W2ReO9 (Cmmm)

This crystal was built from W2MoO9 (Cmmm; itself made from WO3 by substitution) by replacing Mo by Cr, then replacing Cr by Re.

PBE: plane-wave DFT (VASP), gave the structure
PET-OMAD-S: machine-learned potential, relaxed for itself

Computing times, on virtual CPUs of a shared server
Method | k-points | One run
PBE (VASP) | 5×5×8 | 4.2 min on 2 CPUs
MS2 (VASP) | 5×5×8 | 3.8 min on 4 CPUs
PET-OMAD-S | n/a | under 1 s on 1 CPU
One run is the wall time to compute the 12-atom cell from scratch, at fixed geometry with those k-points, plus any analysis of its bands, orbitals and charges, which differs between methods.

The density of states is a broadened average over interpolated bands, and can be 20% or more from the value at the Fermi level itself.

The crystal is orthorhombic (Cmmm). Its primitive cell in POSCAR format:
W2ReO9
1.0
0 -3.7314 -6.4252
0 -3.7314 6.4252
-3.8202 0 0
O Re W
9 1 2
Direct
0.7855 0.2145 0
0.7823 0.5699 0
0.2145 0.7855 0
0.5699 0.7823 0
0.5 0 0.5
0.5 0.5 0.5
0 0.5 0.5
0.4301 0.2177 0
0.2177 0.4301 0
0.5 0.5 0
0 0.5 0
0.5 0 0

At 0 K, PET-OMAD-S finds it unstable, with imaginary vibration at the zone centre (down to 55i cm⁻¹).

Formation energy (eV/atom): PBE gives −1.943
Volume per atom (Å³): PBE gives 15.26, PET-OMAD-S gives 14.88
Bulk modulus (GPa): PET-OMAD-S gives 182
Density of states within 0.4 eV of E_F (states/eV per atom): PBE gives 0.14

It has no band gap in PBE, and the states at the Fermi level are mainly Re d, W d and O p.

A sample of this composition has been made, with a cell that fits P4/nmm (Polyakov et al., 2022).